Pb2HfSnO6 (I4mm)

This crystal was derived from Pb2HfTiO6 (I4mm) by replacing Ti by Sn.

We optimised the atoms and lattice with plane-wave PBEsol in GPAW, keeping the symmetry. We then ran SCAN (VASP) on the result. For comparison we relaxed it with the machine-learned potential MACE-MPA-0.

Computing times, on virtual CPUs of a shared server
Method | k-points | One run
PBEsol (GPAW) | 8×8×8 | 2.2 min on 8 CPUs
SCAN (VASP) | 8×8×8 | not given
MACE-MPA-0 | n/a | under 1 s on 1 CPU
One run is the wall time to compute the 10-atom cell from scratch, at fixed geometry with those k-points, plus any analysis of its bands, orbitals and charges, which differs between methods.

A machine-learned potential finds that this structure, once disturbed, distorts and gains at least 11 meV per atom. Spin-orbit coupling is left out of the properties listed below, though the crystal holds Pb.

Property | PBEsol | MACE-MPA-0 | SCAN
Band gap (eV) | 2.31 | n/a | 2.73
Formation energy (eV/atom) | −2.020 | −2.135 | n/a
Volume per atom (Å³) | 13.90 | 14.38 | n/a
Harmonic-mean electron mass (m_e) | 0.319 | n/a | 0.327
Harmonic-mean hole mass (m_e) | 0.66 | n/a | 0.69

In PBEsol the gap is indirect; the valence edge is mainly O p and Pb s; the conduction edge is mainly Pb p.

At 0 K, MACE-MPA-0 finds it unstable, with imaginary vibration at the zone centre (down to 78i cm⁻¹).

{"space_group": "I4mm (No. 107)", "abc_angstrom": [5.799, 5.799, 8.268], "angles": [90, 90, 90], "sites": [["O", "8c", 0.2511, 0.2511, 0.3056], ["O", "2a", 0, 0, 0.5382], ["O", "2a", 0, 0, 0.0363], ["Sn", "2a", 0, 0, 0.7804], ["Hf", "2a", 0, 0, 0.2785], ["Pb", "4b", 0, 0.5, 0.494]]}

Hf has 6 O at 2.00 to 2.15 Å; Sn has 6 O at 2.00 to 2.12 Å; Pb has 4 O at 2.57 Å.